Relaxed structures from a DFT study of interstitial Co in MgO (Fm-3m)

They can include metastable forms and reference structures, such as a clean host or a free molecule. Learned potentials proposed many of the starting structures, and made any amorphous part.

A periodic cell (CoMg80O80, charge +2, atomic moments summing to 2.9 μB), relaxed in r2SCAN:
161
Lattice="-4.204 8.408 8.408 -8.408 8.408 -4.204 -4.204 -8.408 8.408" pbc="T T T"
Mg -8.391 6.312 -2.127
O -6.313 6.307 -2.108
O -8.414 8.409 -2.105
Mg -10.409 6.322 -0.107
O -4.206 2.096 -0.002
Mg -2.106 2.086 0
Mg -8.394 4.207 0.002
O -6.312 4.198 -0.002
Mg -4.251 4.158 -0.003
O -8.39 6.307 -0.013
Mg -6.325 6.306 -0.002
Mg -8.398 8.419 -0.005
Mg -10.508 10.509 0.007
O -10.513 12.607 0.012
O -4.202 0 2.098
Mg -2.098 0.007 2.084
O -10.497 2.078 2.102
Mg -8.389 2.084 2.102
O -6.301 2.102 2.099
Mg -4.204 2.101 2.097
O -2.106 2.096 2.106
Mg -10.409 4.099 2.116
O -8.388 4.191 2.103
Mg -6.306 4.205 2.099
O -4.204 4.207 2.1
O -10.424 6.289 2.086
Mg -8.375 6.307 2.103
O -6.313 6.308 2.107
Mg -10.464 8.425 2.096
O -8.405 8.412 2.102
Mg -6.313 8.413 2.102
O -10.511 10.513 2.109
Mg -8.401 10.517 2.099
Mg -10.504 12.622 2.104
O -4.188 -2.121 4.115
O -2.115 -4.195 4.211
Mg -6.321 -2.11 4.155
O -10.522 0 4.198
Mg -8.458 -0.002 4.16
O -6.315 0.009 4.196
Mg -4.197 0.015 4.158
O -2.101 -0.01 4.202
Mg -10.519 2.089 4.207
O -8.409 2.102 4.207
O -4.208 2.106 4.204
Mg -6.304 2.153 4.161
Mg -12.61 4.157 4.219
O -10.513 4.204 4.192
Mg -8.398 4.21 4.209
O -6.306 4.216 4.199
Mg -4.205 4.213 4.209
Mg -10.467 6.303 4.22
O -8.408 6.31 4.207
Mg -6.315 6.312 4.216
O -4.214 6.309 4.215
O -10.503 8.419 4.212
Mg -8.394 8.412 4.208
O -6.304 8.407 4.199
O -8.401 10.514 4.204
O -12.608 10.568 4.221
Mg -10.467 10.56 4.203
Mg -12.609 12.642 4.204
O -10.504 12.624 4.206
O -12.583 6.273 4.294
Mg -12.463 8.642 4.434
Mg -3.819 -2.489 5.921
Mg -6.542 0.241 6.152
Mg -6.322 -4.254 6.297
O -4.189 -4.294 6.288
Mg -8.471 -2.11 6.293
O -6.401 -2.143 6.268
Mg -10.539 0.007 6.3
O -8.466 0.019 6.296
O -4.171 0.094 6.271
Mg -12.618 2.096 6.311
O -10.528 2.113 6.303
Mg -8.473 2.164 6.301
O -6.325 2.162 6.297
Mg -4.196 2.169 6.298
O -12.623 4.205 6.309
Mg -10.524 4.213 6.31
O -8.421 4.219 6.302
Mg -6.311 4.236 6.303
O -4.203 4.217 6.307
O -10.516 6.313 6.309
Mg -8.405 6.311 6.312
O -6.31 6.313 6.306
Mg -4.208 6.311 6.308
O -8.405 8.41 6.307
Mg -6.307 8.405 6.306
O -10.514 10.509 6.305
Mg -8.407 10.504 6.305
O -12.617 12.624 6.313
Mg -10.514 12.614 6.304
O -8.411 12.61 6.306
Mg -12.608 6.299 6.37
O -12.609 8.426 6.36
Mg -10.468 8.408 6.354
Mg -12.61 10.568 6.363
Co -5.084 -1.23 7.172
O -4.209 -6.311 8.408
O -6.317 -4.214 8.416
O -8.462 -2.108 8.421
O -10.518 0.004 8.406
Mg -8.457 0.001 8.404
O -6.256 -0.047 8.356
O -12.618 2.101 8.41
Mg -10.523 2.105 8.406
O -8.398 2.087 8.392
Mg -6.31 2.151 8.405
Mg -12.613 4.197 8.418
O -10.512 4.202 8.403
Mg -8.413 4.211 8.398
O -6.309 4.214 8.401
Mg -14.722 6.302 8.435
O -12.613 6.303 8.418
Mg -10.508 6.303 8.415
O -8.409 6.308 8.401
Mg -6.303 6.313 8.397
O -4.204 6.312 8.402
Mg -12.611 8.408 8.432
O -10.507 8.409 8.416
Mg -8.402 8.408 8.411
O -6.308 8.409 8.404
Mg -4.211 8.406 8.403
Mg -14.711 10.493 8.409
O -12.616 10.518 8.42
Mg -10.51 10.506 8.413
Mg -6.539 -2.256 8.642
O -8.396 -0.012 10.49
O -10.506 2.098 10.503
Mg -8.412 2.079 10.483
O -6.301 2.09 10.496
O -12.608 4.204 10.512
Mg -10.517 4.196 10.491
O -8.404 4.184 10.48
Mg -6.303 4.207 10.489
O -14.715 6.308 10.512
Mg -12.616 6.301 10.504
O -10.509 6.302 10.505
Mg -8.403 6.302 10.468
O -6.293 6.306 10.484
Mg -14.721 8.4 10.505
O -12.61 8.404 10.508
Mg -10.507 8.406 10.497
Mg -6.308 -4.249 10.56
Mg -8.467 -2.104 10.569
O -6.325 -2.109 10.565
Mg -6.309 0 10.555
Mg -8.423 4.098 12.504
Mg -8.413 -0.006 12.615
O -6.308 -0.003 12.617
Mg -10.515 2.085 12.603
O -8.403 2.075 12.59
Mg -12.608 4.208 12.606
O -10.497 4.199 12.606
Mg -14.722 6.308 12.601
O -12.613 6.311 12.609
O -8.41 -0.005 14.711
O -10.51 2.096 14.71
Mg -8.407 2.061 14.71

A periodic cell (CoMg39O39, charge +1, atomic moments summing to 2 μB), relaxed in r2SCAN:
79
Lattice="-6.306 4.204 6.306 -6.306 -6.306 4.204 6.306 4.204 6.306" pbc="T T T"
Mg -1.889 -0.19 1.784
O -2.082 -2.118 2.096
O 0.041 -0.007 2.086
Co -2.862 0.767 3.47
Mg -4.217 -4.195 4.231
O -4.241 -2.125 4.246
Mg 0.076 -0.003 4.245
O -4.238 2.145 4.193
O 0.039 2.146 4.241
Mg 2.109 2.118 4.226
Mg -2.081 -2.151 4.25
Mg -4.55 -0.195 4.428
Mg -1.89 2.45 4.433
O -1.851 -0.224 4.466
Mg -6.314 -4.203 6.332
O -4.216 -4.205 6.33
O -6.32 -2.092 6.33
O -6.307 2.108 6.313
Mg -4.194 2.108 6.311
O 2.118 2.126 6.336
Mg -4.199 -2.135 6.362
O -2.11 -2.124 6.363
Mg -6.377 0.014 6.383
O -4.239 -0.003 6.359
Mg -2.081 0.001 6.394
O 0.042 0.027 6.369
O -2.082 2.147 6.362
Mg 0.047 2.111 6.377
O -4.198 -2.084 8.429
Mg -2.095 -2.098 8.406
O -8.39 -1.987 8.44
Mg -6.245 -2.027 8.428
Mg -8.42 0.034 8.438
O -6.302 0.021 8.435
Mg -4.193 0.018 8.431
O -2.098 0.02 8.428
Mg 0.012 0.016 8.431
Mg -6.253 2.081 8.435
O -4.188 2.113 8.413
Mg -2.102 2.125 8.431
Mg 2.109 2.125 8.443
Mg -4.198 4.213 8.416
O -2.113 4.225 8.433
Mg -0.028 4.225 8.422
O 2.064 4.244 8.402
O 0.004 2.127 8.451
O -2.084 -2.111 10.425
Mg -12.545 -2.097 10.457
O -10.491 -2.091 10.51
O -6.313 -2.085 10.527
Mg -4.213 -2.086 10.51
O -8.414 0.024 10.543
Mg -6.308 0.014 10.526
O -4.206 0.006 10.509
Mg -2.119 0.008 10.502
O -0.017 -0.012 10.532
Mg -0.073 2.045 10.533
O -6.261 2.077 10.525
Mg -4.199 2.115 10.517
O -2.123 2.101 10.524
O -4.199 4.219 10.528
Mg -2.137 4.206 10.521
O -0.112 4.198 10.549
O -2.112 6.305 10.52
Mg -0.026 6.329 10.511
Mg -8.411 -2.022 10.589
Mg -8.415 0.014 12.649
O -6.325 0.014 12.625
O -2.129 0.037 12.598
Mg -4.285 0.09 12.553
Mg -6.316 2.132 12.627
O -4.205 2.131 12.624
Mg -2.119 2.131 12.617
Mg -4.205 4.22 12.65
O -2.125 4.211 12.634
Mg -2.109 6.261 12.564
O -6.293 2.116 14.717
Mg -4.207 2.143 14.714
O -4.201 4.232 14.752

A periodic cell (CoMg39O39, charge +3, net moment 4 μB), relaxed in HSE06:
79
Lattice="-6.306 4.204 6.306 -6.306 -6.306 4.204 6.306 4.204 6.306" pbc="T T T"
Mg -1.891 -0.189 1.84
O -2.089 -2.117 2.082
O 0.039 -0.005 2.074
Co -3.152 1.052 3.436
Mg -4.209 -4.231 4.188
O -4.217 -2.197 4.195
Mg -2.081 -2.173 4.191
O -2.026 -0.047 4.177
Mg 0.096 -0.004 4.189
O 0.113 2.126 4.191
Mg 2.142 2.102 4.19
O -4.269 2.163 4.173
Mg -4.598 -0.383 4.428
Mg -1.703 2.482 4.434
Mg -6.233 -4.218 6.287
O -4.186 -4.22 6.285
Mg -4.175 -2.176 6.337
O -6.311 -2.11 6.282
O -2.105 -2.08 6.267
Mg -6.386 0.028 6.34
O -4.213 0 6.274
Mg -2.089 0.008 6.333
O -0.001 0.029 6.275
O -6.303 2.106 6.271
Mg -4.207 2.118 6.331
O -2.083 2.12 6.284
O 2.128 2.133 6.325
Mg 0.088 2.103 6.365
O -4.174 -2.082 8.378
Mg -2.091 -2.093 8.367
O -8.383 -2.008 8.39
Mg -6.195 -2 8.374
Mg -8.414 0.024 8.391
O -6.29 0.022 8.382
Mg -4.181 0.02 8.373
O -2.092 0.016 8.373
Mg 0 -0.001 8.383
Mg 2.116 2.046 8.405
Mg -6.258 2.08 8.392
O -4.186 2.107 8.376
Mg -2.099 2.111 8.39
O 0.019 2.122 8.42
Mg -4.184 4.208 8.381
O -2.109 4.201 8.392
Mg -0.064 4.211 8.394
O 2.158 4.265 8.491
Mg -4.193 -2.101 10.437
O -2.097 -2.105 10.444
Mg -6.344 0.004 10.448
O -4.21 -0.003 10.446
Mg -2.119 -0.021 10.428
Mg -4.195 2.143 10.444
O -10.496 -2.11 10.464
O -6.286 -2.102 10.497
O -8.408 0.002 10.491
O -0.037 -0.035 10.511
Mg -0.108 1.989 10.492
O -6.294 2.107 10.488
O -2.129 2.058 10.514
O -4.184 4.209 10.492
Mg -2.135 4.199 10.487
O -0.107 4.191 10.501
O -2.114 6.315 10.479
Mg -0.086 6.325 10.481
Mg -8.418 -2.031 10.552
Mg -4.404 0.2 12.353
Mg -2.108 6.273 12.547
Mg -8.416 0.006 12.594
O -6.333 0.004 12.579
O -4.206 2.129 12.583
Mg -6.341 2.153 12.586
Mg -2.112 2.163 12.593
Mg -4.202 4.218 12.593
O -2.121 4.215 12.596
O -2.155 -0.063 12.692
O -6.299 2.106 14.671
Mg -4.211 2.185 14.682
O -4.213 4.211 14.695
Mg -6.258 2.096 16.738

A periodic cell (CoMg39O39, charge +2, net moment 3 μB), relaxed in HSE06:
79
Lattice="-6.306 4.204 6.306 -6.306 -6.306 4.204 6.306 4.204 6.306" pbc="T T T"
Mg -1.893 -0.184 1.857
O -2.085 -2.122 2.075
O 0.043 -0.009 2.066
Co -3.154 1.036 3.381
Mg -4.208 -4.221 4.188
O -4.225 -2.182 4.2
Mg -2.082 -2.138 4.194
O -1.988 -0.08 4.222
Mg 0.062 -0.003 4.191
O 0.096 2.133 4.197
Mg 2.135 2.102 4.192
O -4.295 2.194 4.212
Mg -4.558 -0.337 4.418
Mg -1.756 2.436 4.41
Mg -6.261 -4.214 6.286
O -4.193 -4.215 6.29
Mg -4.183 -2.167 6.339
O -6.308 -2.105 6.286
O -2.107 -2.093 6.284
Mg -6.378 0.018 6.339
O -4.22 -0.009 6.292
Mg -2.088 0.006 6.304
O 0.011 0.025 6.288
O -6.313 2.104 6.284
Mg -4.207 2.118 6.297
O -2.077 2.127 6.294
O 2.124 2.12 6.312
Mg 0.074 2.104 6.355
O -4.177 -2.087 8.39
Mg -2.09 -2.093 8.373
O -8.376 -2.018 8.396
Mg -6.211 -2.016 8.383
Mg -8.417 0.02 8.393
O -6.293 0.016 8.386
Mg -4.181 0.017 8.376
O -2.096 0.014 8.375
Mg 0 0 8.383
Mg -6.256 2.078 8.389
O -4.185 2.107 8.37
Mg -2.098 2.109 8.385
O 0.013 2.114 8.414
Mg 2.114 2.068 8.401
Mg -4.188 4.21 8.379
O -2.104 4.207 8.393
Mg -0.039 4.21 8.39
O 2.113 4.223 8.425
O -2.091 -2.109 10.447
O -4.21 0.004 10.45
Mg -4.196 2.143 10.446
O -10.494 -2.095 10.479
O -6.293 -2.096 10.495
Mg -4.195 -2.102 10.464
Mg -8.413 -2.036 10.547
O -8.409 0.011 10.493
Mg -6.341 0.008 10.454
Mg -2.114 -0.015 10.453
O -0.026 -0.026 10.501
Mg -0.093 2.007 10.492
O -6.284 2.098 10.487
O -2.125 2.072 10.5
O -4.192 4.212 10.488
Mg -2.129 4.199 10.486
O -0.094 4.183 10.504
O -2.106 6.309 10.483
Mg -0.05 6.324 10.487
Mg -4.394 0.196 12.375
Mg -2.106 6.272 12.55
Mg -8.413 0.01 12.598
O -6.335 0.011 12.576
O -2.114 -0.022 12.631
O -4.21 2.135 12.578
Mg -2.11 2.136 12.59
Mg -6.34 2.151 12.59
Mg -4.203 4.213 12.595
O -2.119 4.206 12.596
O -6.307 2.115 14.677
Mg -4.209 2.154 14.688
O -4.208 4.21 14.698
Mg -6.258 2.099 16.743

A periodic cell (CoMg39O39, charge +1, net moment 2 μB), relaxed in HSE06:
79
Lattice="-6.306 4.204 6.306 -6.306 -6.306 4.204 6.306 4.204 6.306" pbc="T T T"
O -2.071 -2.095 2.143
O 0.018 -0.014 2.115
Mg -2.021 0.058 2.191
Mg -2.099 -2.102 4.243
Mg -4.188 -0.005 4.231
O -2.102 -0.013 4.232
Mg 0.008 -0.016 4.234
O -4.183 2.089 4.204
Mg -2.107 2.095 4.217
O -0.047 2.086 4.178
Mg 2.08 2.055 4.159
Mg -4.2 -4.284 4.285
O -4.222 -2.135 4.318
O 1.855 1.843 6.086
Mg -6.304 -4.221 6.32
O -4.198 -4.238 6.331
O -6.31 -2.128 6.327
Mg -4.192 -2.132 6.34
O -2.105 -2.14 6.334
Mg -6.234 -0.077 6.321
O -0.043 -0.064 6.332
O -4.182 -0.022 6.313
Mg -2.101 -0.038 6.321
O -6.197 2.063 6.3
Mg -4.17 2.091 6.308
O -2.106 2.084 6.321
Mg -0.073 2.06 6.302
Mg -6.28 4.191 6.326
O -4.193 4.18 6.327
Mg -2.107 4.195 6.316
O 4.24 4.208 6.342
Co 2.866 2.84 7.077
O -8.424 -2.107 8.419
Mg -6.359 -2.131 8.387
O -4.224 -2.096 8.394
Mg -2.108 -2.137 8.431
Mg -0.047 -0.07 8.416
Mg -8.417 -0.005 8.415
O -6.305 -0.008 8.415
Mg -4.196 0.049 8.362
O -2.117 -0.03 8.431
Mg -6.282 2.1 8.432
O -4.194 2.091 8.406
Mg -2.107 2.08 8.423
Mg -4.197 4.166 8.422
O -2.089 4.18 8.407
Mg 0.008 4.178 8.409
O 2.125 4.216 8.443
O -0.036 2.066 8.452
Mg 1.89 1.873 8.759
Mg -4.417 -1.782 10.319
O -6.344 -2.087 10.503
O -8.426 -0.001 10.522
Mg -2.092 -0.002 10.526
O 0.008 -0.016 10.527
Mg -6.373 0.054 10.516
O -4.221 0.083 10.501
O -6.319 2.098 10.524
Mg -4.21 2.103 10.514
O -2.107 2.081 10.528
O -4.197 4.145 10.487
Mg -2.108 4.148 10.477
O 0.013 4.181 10.521
O -2.066 6.264 10.49
Mg 0.074 6.284 10.453
Mg -0.062 2.082 10.586
Mg -1.754 6.082 12.417
Mg -8.396 -0.027 12.622
O -6.29 -0.021 12.601
Mg -4.187 0.007 12.621
O -2.101 0 12.617
Mg -6.318 2.079 12.628
O -4.208 2.084 12.632
Mg -2.113 2.08 12.631
Mg -4.225 4.119 12.612
O -2.068 4.154 12.609
O -6.31 2.06 14.738
Mg -4.204 2.08 14.737
O -4.223 4.152 14.759

A periodic cell (CoMg39O39, net moment 1 μB), relaxed in HSE06:
79
Lattice="-6.306 4.204 6.306 -6.306 -6.306 4.204 6.306 4.204 6.306" pbc="T T T"
O -2.104 -2.117 2.08
Mg -2.086 -0.015 2.066
O 0.025 -0.004 2.068
Co -3.152 1.042 4.087
Mg -4.216 -4.24 4.186
O -4.251 -2.234 4.202
Mg -2.082 -2.158 4.192
O -1.88 -0.208 4.169
Mg 0.07 -0.018 4.185
O 0.135 2.145 4.192
Mg 2.138 2.098 4.198
Mg -4.605 -0.393 4.308
Mg -1.708 2.491 4.287
Mg -6.282 -4.222 6.268
O -4.195 -4.22 6.295
Mg -4.193 -2.159 6.337
O -6.308 -2.104 6.291
O -2.11 -2.112 6.296
Mg -6.369 0.015 6.339
Mg -2.104 0.01 6.258
O 0.016 0.009 6.293
O -6.327 2.098 6.294
Mg -4.199 2.095 6.256
Mg 0.056 2.1 6.342
O 2.116 2.083 6.291
O -2.013 2.19 6.346
Mg 2.104 4.191 6.296
O 4.199 4.197 6.295
O -4.295 -0.084 6.353
O 2.028 4.133 8.335
O -4.174 -2.097 8.412
Mg -2.103 -2.082 8.39
O -8.365 -1.972 8.394
Mg -6.196 -1.99 8.392
Mg -8.412 0.033 8.399
O -6.301 0.031 8.409
Mg -4.19 0.019 8.395
O -2.112 0.015 8.373
Mg -0.016 -0.006 8.379
Mg -6.294 2.111 8.395
O -4.194 2.104 8.368
Mg -2.104 2.114 8.384
O -0.001 2.088 8.419
Mg 2.104 2.077 8.382
Mg -4.201 4.196 8.379
O -2.112 4.222 8.399
Mg -0.026 4.204 8.371
O -10.504 -2.095 10.489
O -6.305 -2.09 10.471
Mg -8.409 -2.047 10.537
O -8.409 0.005 10.503
Mg -6.297 0.005 10.501
O -4.199 -0.012 10.495
Mg -2.117 -0.021 10.485
O -0.013 -0.035 10.478
Mg -0.114 1.985 10.491
O -6.26 2.065 10.494
Mg -4.202 2.086 10.488
O -2.134 2.09 10.475
O -4.192 4.194 10.487
Mg -2.141 4.197 10.49
O -0.139 4.159 10.504
O -2.116 6.313 10.497
Mg -0.069 6.323 10.488
O 1.886 6.507 10.472
O -2.033 0.063 12.536
Mg -8.41 0.004 12.6
O -6.329 -0.006 12.585
Mg -4.22 0.006 12.577
Mg -6.309 2.105 12.592
O -4.202 2.116 12.583
Mg -2.116 2.121 12.575
Mg -4.202 4.197 12.595
O -2.119 4.209 12.597
Mg -2.109 6.307 12.6
O -6.35 2.137 14.69
Mg -4.225 2.156 14.686
O -4.211 4.204 14.693
Mg -6.309 2.089 16.786

A periodic cell (CoMg39O39, charge -1), relaxed in HSE06:
79
Lattice="-6.306 4.204 6.306 -6.306 -6.306 4.204 6.306 4.204 6.306" pbc="T T T"
O -2.108 -2.12 2.108
Mg -2.095 -0.007 2.093
O 0.041 -0.038 2.102
Co -3.166 1.889 3.137
Mg -4.199 -4.231 4.165
O -4.205 -2.119 4.213
Mg -2.114 -2.108 4.208
Mg -4.219 -0.009 4.209
Mg 0.009 -0.019 4.198
Mg 2.135 2.088 4.21
O -2.024 -0.095 4.285
O 0.129 2.107 4.255
O -4.464 2.011 4.449
Mg -1.738 2.272 4.562
Mg -6.236 -4.233 6.283
O -4.19 -4.214 6.296
O -6.283 -2.118 6.312
Mg -4.201 -2.111 6.298
O -2.125 -2.115 6.329
Mg -6.326 -0.021 6.293
O -4.203 -0.035 6.336
Mg -2.111 -0.008 6.318
O -0.012 0.03 6.32
O 2.127 2.065 6.307
O -4.19 4.191 6.315
O 0.012 4.196 6.319
Mg 2.114 4.182 6.314
O 4.198 4.162 6.27
O -6.37 2.086 6.351
Mg -4.229 2.083 6.358
O -2.053 2.112 6.43
Mg 0.097 2.092 6.41
Mg -2.106 4.246 6.368
O 2.034 4.074 8.344
Mg -6.236 -2.059 8.397
O -4.186 -2.116 8.407
Mg -2.106 -2.119 8.412
Mg -8.424 -0.008 8.382
O -6.301 0.015 8.376
Mg -4.203 -0.007 8.377
O -2.099 -0.02 8.403
Mg 0.027 -0.038 8.406
Mg -6.323 2.098 8.399
O -4.196 2.099 8.396
Mg -2.081 2.086 8.437
O 0.006 2.064 8.439
Mg 2.115 2.07 8.429
Mg -4.199 4.197 8.394
O -2.105 4.198 8.423
Mg 0.003 4.181 8.427
O -8.266 -1.992 8.541
Mg -6.409 -0.014 10.405
O -4.256 -0.002 10.38
Mg -4.21 2.156 10.432
O -8.439 0.017 10.517
Mg -2.084 -0.034 10.452
O 0.061 -0.028 10.454
O -6.319 2.068 10.482
O -2.119 2.077 10.493
Mg -0.005 2.068 10.525
O -4.198 4.215 10.471
Mg -2.108 4.165 10.526
O -0.045 4.155 10.511
O -2.116 6.281 10.513
Mg -0.069 6.28 10.524
Mg -4.586 0.224 12.236
O -1.839 -0.091 12.362
O -4.356 2.221 12.461
Mg -8.443 -0.002 12.615
O -6.44 0.001 12.56
Mg -6.387 2.168 12.605
Mg -4.201 4.194 12.598
O -2.113 4.163 12.608
Mg -2.111 6.284 12.626
Mg 0.006 8.387 12.598
Mg -2.145 1.945 12.657
Mg -4.157 1.947 14.661
O -6.326 2.085 14.694
O -4.191 4.168 14.691

A periodic cell (CoMg39O39, charge +3, net moment 4 μB), relaxed in DD-RSH-CAM:
79
Lattice="-6.306 4.204 6.306 -6.306 -6.306 4.204 6.306 4.204 6.306" pbc="T T T"
Mg -1.865 -0.215 1.824
O -2.086 -2.122 2.08
O 0.043 -0.009 2.069
Co -3.153 1.052 3.403
Mg -4.209 -4.227 4.189
O -4.219 -2.199 4.199
Mg -2.08 -2.164 4.192
O -2.035 -0.034 4.176
Mg 0.088 -0.003 4.189
O 0.115 2.128 4.193
Mg 2.14 2.099 4.19
O -4.258 2.153 4.17
Mg -4.616 -0.4 4.447
Mg -1.686 2.497 4.453
Mg -6.232 -4.218 6.288
O -4.185 -4.219 6.287
Mg -4.172 -2.183 6.344
O -6.311 -2.11 6.283
O -2.106 -2.08 6.27
Mg -6.395 0.029 6.345
O -4.217 -0.001 6.274
Mg -2.09 0.009 6.329
O -0.002 0.028 6.277
O -6.303 2.106 6.271
Mg -4.208 2.12 6.324
O -2.079 2.125 6.285
O 2.13 2.132 6.327
Mg 0.098 2.103 6.372
O -4.173 -2.082 8.379
Mg -2.09 -2.095 8.37
O -8.378 -2.007 8.393
Mg -6.187 -1.994 8.371
Mg -8.416 0.021 8.392
O -6.287 0.021 8.381
Mg -4.178 0.021 8.371
O -2.093 0.014 8.37
Mg 0.001 -0.003 8.382
Mg 2.116 2.041 8.409
Mg -6.25 2.073 8.392
O -4.185 2.106 8.37
Mg -2.1 2.111 8.386
O 0.017 2.118 8.419
Mg -4.187 4.211 8.379
O -2.11 4.204 8.39
Mg -0.066 4.21 8.397
O 2.15 4.258 8.514
Mg -4.193 -2.101 10.434
O -2.098 -2.106 10.446
Mg -6.351 0.004 10.442
O -4.209 -0.002 10.447
Mg -2.12 -0.023 10.422
Mg -4.193 2.152 10.436
O -10.494 -2.106 10.463
O -6.283 -2.099 10.5
O -8.408 0.008 10.491
O -0.041 -0.034 10.511
Mg -0.119 1.98 10.491
O -6.294 2.109 10.486
O -2.131 2.055 10.512
O -4.187 4.21 10.489
Mg -2.133 4.199 10.485
O -0.109 4.189 10.504
O -2.111 6.314 10.48
Mg -0.078 6.326 10.483
Mg -8.419 -2.02 10.558
Mg -4.43 0.226 12.336
Mg -2.109 6.265 12.541
Mg -8.413 0.009 12.596
O -6.337 0.008 12.577
O -4.209 2.134 12.579
Mg -6.349 2.161 12.586
Mg -2.111 2.161 12.594
Mg -4.204 4.214 12.593
O -2.124 4.212 12.596
O -2.149 -0.061 12.71
O -6.298 2.106 14.671
Mg -4.21 2.177 14.681
O -4.212 4.207 14.696
Mg -6.25 2.099 16.732

A periodic cell (CoMg39O39, charge +1, net moment 2 μB), relaxed in DD-RSH-CAM:
79
Lattice="-6.306 4.204 6.306 -6.306 -6.306 4.204 6.306 4.204 6.306" pbc="T T T"
O -2.068 -2.104 2.145
O 0.014 -0.016 2.112
Mg -2.022 0.058 2.19
Mg -2.097 -2.105 4.242
Mg -4.189 -0.002 4.231
O -2.105 -0.015 4.228
Mg 0.005 -0.021 4.23
Mg 2.072 2.046 4.163
O -4.182 2.092 4.205
Mg -2.108 2.096 4.216
O -0.053 2.083 4.172
Mg -4.199 -4.286 4.29
O -4.222 -2.137 4.315
O 1.849 1.838 6.08
Mg -6.306 -4.222 6.322
O -4.199 -4.24 6.335
O -6.312 -2.126 6.327
Mg -4.192 -2.134 6.34
O -2.107 -2.141 6.334
Mg -6.231 -0.078 6.321
O -0.05 -0.071 6.329
O -4.182 -0.021 6.314
Mg -2.102 -0.039 6.318
O -6.202 2.063 6.299
Mg -4.174 2.094 6.308
O -2.103 2.085 6.32
Mg -0.068 2.051 6.294
Mg -6.281 4.194 6.324
O -4.193 4.183 6.328
Mg -2.103 4.193 6.317
O 4.243 4.211 6.333
Co 2.871 2.847 7.083
O -8.423 -2.105 8.419
Mg -6.36 -2.132 8.385
O -4.224 -2.094 8.401
Mg -2.107 -2.134 8.429
Mg -0.048 -0.07 8.416
Mg -8.415 -0.007 8.417
O -6.304 -0.009 8.414
O -2.116 -0.027 8.429
Mg -4.195 0.052 8.36
Mg -6.283 2.099 8.434
O -4.192 2.089 8.404
Mg -2.102 2.08 8.421
Mg -4.199 4.162 8.422
O -2.087 4.179 8.409
Mg 0.008 4.182 8.412
O 2.117 4.219 8.445
O -0.026 2.066 8.454
Mg 1.891 1.873 8.764
Mg -4.418 -1.777 10.318
O -6.335 -2.085 10.502
O -8.424 -0.005 10.526
Mg -2.089 -0.002 10.525
O 0.008 -0.016 10.53
Mg -6.375 0.055 10.518
O -4.222 0.079 10.501
O -6.319 2.093 10.524
Mg -4.209 2.099 10.512
O -2.103 2.082 10.527
O -4.199 4.137 10.48
Mg -2.109 4.147 10.476
O 0.013 4.181 10.523
O -2.063 6.264 10.499
Mg 0.078 6.286 10.453
Mg -0.062 2.082 10.589
Mg -1.75 6.082 12.417
Mg -8.397 -0.027 12.628
O -6.291 -0.018 12.606
Mg -4.187 0.008 12.624
O -2.103 0 12.617
Mg -6.319 2.081 12.627
O -4.207 2.088 12.632
Mg -2.115 2.083 12.631
Mg -4.233 4.125 12.604
O -2.065 4.163 12.609
O -6.308 2.063 14.736
Mg -4.203 2.086 14.737
O -4.223 4.161 14.76

A periodic cell (CoMg39O39, net moment 1 μB), relaxed in DD-RSH-CAM:
79
Lattice="-6.306 4.204 6.306 -6.306 -6.306 4.204 6.306 4.204 6.306" pbc="T T T"
O -2.102 -2.122 2.077
Mg -2.081 -0.023 2.064
O 0.026 -0.006 2.066
Co -3.151 1.043 4.096
Mg -4.217 -4.234 4.185
O -4.257 -2.232 4.202
Mg -2.079 -2.153 4.191
O -1.88 -0.208 4.166
Mg 0.066 -0.022 4.185
Mg 2.134 2.098 4.199
O 0.132 2.151 4.194
Mg -4.614 -0.4 4.315
Mg -1.7 2.5 4.293
Mg -6.282 -4.223 6.267
O -4.195 -4.218 6.296
Mg -4.193 -2.161 6.34
O -6.309 -2.105 6.291
O -2.11 -2.113 6.297
Mg -6.372 0.015 6.341
Mg -2.097 0.003 6.26
O 0.018 0.008 6.295
O -6.329 2.1 6.295
Mg -4.207 2.104 6.259
Mg 0.059 2.1 6.345
O 2.116 2.081 6.291
O -2.009 2.195 6.347
Mg 2.105 4.192 6.297
O 4.199 4.196 6.296
O -4.3 -0.087 6.354
O 2.028 4.133 8.329
O -4.174 -2.096 8.412
Mg -2.103 -2.083 8.392
O -8.359 -1.974 8.396
Mg -6.19 -1.985 8.393
Mg -8.412 0.029 8.399
O -6.3 0.029 8.408
Mg -4.188 0.021 8.393
O -2.111 0.013 8.372
Mg -0.016 -0.008 8.379
Mg -6.292 2.107 8.395
O -4.194 2.105 8.367
Mg -2.104 2.114 8.382
O -0.002 2.086 8.417
Mg 2.105 2.076 8.38
Mg -4.202 4.198 8.38
O -2.112 4.224 8.398
Mg -0.025 4.205 8.37
O -10.506 -2.09 10.491
O -6.303 -2.087 10.471
Mg -8.409 -2.043 10.541
O -8.409 0.008 10.503
Mg -6.296 0.008 10.5
O -4.2 -0.01 10.494
Mg -2.12 -0.022 10.486
O -0.015 -0.032 10.478
Mg -0.12 1.98 10.489
O -6.256 2.063 10.494
Mg -4.2 2.087 10.486
O -2.134 2.089 10.474
O -4.192 4.194 10.487
Mg -2.137 4.197 10.489
O -0.136 4.154 10.505
O -2.116 6.312 10.497
Mg -0.066 6.327 10.487
O 1.886 6.506 10.47
O -2.033 0.062 12.532
Mg -8.409 0.006 12.6
O -6.329 -0.005 12.583
Mg -4.225 0.011 12.575
Mg -6.308 2.104 12.592
O -4.202 2.116 12.581
Mg -2.116 2.119 12.573
Mg -4.202 4.195 12.595
O -2.12 4.207 12.597
Mg -2.109 6.305 12.599
O -6.353 2.139 14.69
Mg -4.228 2.152 14.686
O -4.211 4.202 14.693
Mg -6.311 2.093 16.786
